Crystal record: HfTaSSe3 (Pm)

The starting structure is that of HfSe2 (P-3m1), with 1/4 of the Se replaced by S and 1/2 of the Hf replaced by Ta in one ordered arrangement.

How was it computed?
The geometry is from r2SCAN+D3(BJ) (VASP, 450 eV cutoff) under symmetry constraints. Single-point runs followed with the hybrid HSE06+D3(BJ) (VASP). Values from rev-vdW-DF2 (VASP) follow a separate relaxation.

Computing times, on virtual CPUs of a shared Intel Xeon server
Method | k-points | One run
r2SCAN+D3(BJ) (VASP) | 7×11×7 | not given
r2SCAN+D3(BJ) (GPAW) | 7×11×7 | 5.7 min on 8 CPUs
rev-vdW-DF2 (VASP) | 7×11×7 | not given
TM (VASP) | 7×11×7 | not given
r2SCAN (VASP) | 7×11×7 | not given
HSE06+D3(BJ) (VASP) | 6×10×6 | not given
One run is the wall time to compute the 6-atom cell from scratch, at fixed geometry with those k-points, plus any analysis of its bands, orbitals and charges, which differs between methods. HSE06+D3(BJ) (VASP) takes its exact exchange from every second k-point along each axis.

The formation energy's elemental references include the S8 molecule. HSE06+D3(BJ) tends to make a metal's bands too wide and its moments too large, so a GGA is often nearer to measurement. The density of states is a broadened average over interpolated bands, and can be 20% or more from the value at the Fermi level itself. The k-mesh alone can make changes of about 3% in the density of states, so its trend here is hardly resolved.

Where are the atoms?
The crystal is monoclinic (Pm). Its primitive cell in POSCAR format:
HfTaSSe3
1.0
6.1624 0 -0.0034
0 3.5681 0
-0.0035 0 6.2036
S Se Hf Ta
1 3 1 1
Direct
0.7601 0 0.3249
0.2595 0.5 0.1632
0.7359 0.5 0.8395
0.2558 0 0.6733
0.9915 0.5 0.4963
0.9972 0 0.0029

What does the calculation predict?
Property | r2SCAN+D3(BJ) | HSE06+D3(BJ) | rev-vdW-DF2
Formation energy (eV/atom) | −1.288 | n/a | −1.143
Volume per atom (Å³) | 22.73 | n/a | 22.45
Density of states at E_F (states/eV per atom) | 0.34 | 0.25 | 0.35

It has no band gap in r2SCAN+D3(BJ). It has none in HSE06+D3(BJ) either.